Relaxed structures: HfSSe

Sheets with different numbers of (0001) layers were taken from layered HfSSe, stacked as in the bulk. Each sheet stands free in vacuum, and its atoms and in-plane lattice relaxed.

A sheet of HfSSe (P3m1), 5 layers, relaxed in PBE+D3(BJ) (VASP):
15
Lattice="3.6592 0 0 -1.8296 3.169 0 0 0 39.7331" pbc="T T F"
Se 0 0 6.487
Hf 1.83 1.056 8.123
S 0 2.113 9.524
Se 0 0 12.429
Hf 1.83 1.056 14.06
S 0 2.113 15.461
Se 0 0 18.351
Hf 1.83 1.056 19.982
S 0 2.113 21.382
Se 0 0 24.273
Hf 1.83 1.056 25.904
S 0 2.113 27.304
Se 0 0 30.208
Hf 1.83 1.056 31.84
S 0 2.113 33.244
